Relaxed structures: SrCu2O3

In SrCu2O3, every Cu atom was replaced by Co or Ni. Each began in the structure of SrCu2O3, and the atoms and the lattice relaxed within its symmetry.

SrCu2O3 (Cmmm), relaxed in PBEsol (GPAW):
{"group": "Cmmm", "cell": {"a": 3.927, "b": 11.495, "c": 3.484}, "sites": [["Cu", "4j", 0, 0.3347, 0.5], ["O", "2c", 0, 0.5, 0.5], ["O", "4j", 0, 0.1694, 0.5], ["Sr", "2a", 0, 0, 0]]}

SrCu2O3 (Cmmm), relaxed in BEEF-vdW (VASP):
{"group": "Cmmm", "cell": {"a": 4.017, "b": 11.681, "c": 3.577}, "sites": [["Cu", "4j", 0, 0.3344, 0.5], ["O", "2c", 0, 0.5, 0.5], ["O", "4j", 0, 0.1695, 0.5], ["Sr", "2a", 0, 0, 0]]}

SrCo2O3 (Cmmm), spin-polarized, unstable to distortion according to a learned potential, relaxed in r2SCAN (our DFT code):
{"group": "Cmmm", "cell": {"a": 3.852, "b": 11.392, "c": 3.568}, "sites": [["Co", "4j", 0, 0.3362, 0.5], ["O", "2c", 0, 0.5, 0.5], ["O", "4j", 0, 0.1734, 0.5], ["Sr", "2a", 0, 0, 0]]}

SrCo2O3 (Cmmm), spin-polarized, unstable to distortion according to a learned potential, relaxed in PBEsol (GPAW):
{"group": "Cmmm", "cell": {"a": 3.753, "b": 11.331, "c": 3.595}, "sites": [["Co", "4j", 0, 0.3386, 0.5], ["O", "2c", 0, 0.5, 0.5], ["O", "4j", 0, 0.1735, 0.5], ["Sr", "2a", 0, 0, 0]]}

SrCo2O3 (Cmmm), spin-polarized, unstable to distortion according to a learned potential, relaxed in BEEF-vdW (VASP):
{"group": "Cmmm", "cell": {"a": 3.833, "b": 11.58, "c": 3.663}, "sites": [["Co", "4j", 0, 0.3376, 0.5], ["O", "2c", 0, 0.5, 0.5], ["O", "4j", 0, 0.1737, 0.5], ["Sr", "2a", 0, 0, 0]]}

SrNi2O3 (Cmmm), spin-polarized, relaxed in PBEsol (GPAW):
{"group": "Cmmm", "cell": {"a": 3.724, "b": 11.467, "c": 3.566}, "sites": [["Ni", "4j", 0, 0.3381, 0.5], ["O", "2c", 0, 0.5, 0.5], ["O", "4j", 0, 0.1759, 0.5], ["Sr", "2a", 0, 0, 0]]}

SrNi2O3 (Cmmm), spin-polarized, relaxed in BEEF-vdW (VASP):
{"group": "Cmmm", "cell": {"a": 3.82, "b": 11.685, "c": 3.641}, "sites": [["Ni", "4j", 0, 0.3369, 0.5], ["O", "2c", 0, 0.5, 0.5], ["O", "4j", 0, 0.1749, 0.5], ["Sr", "2a", 0, 0, 0]]}
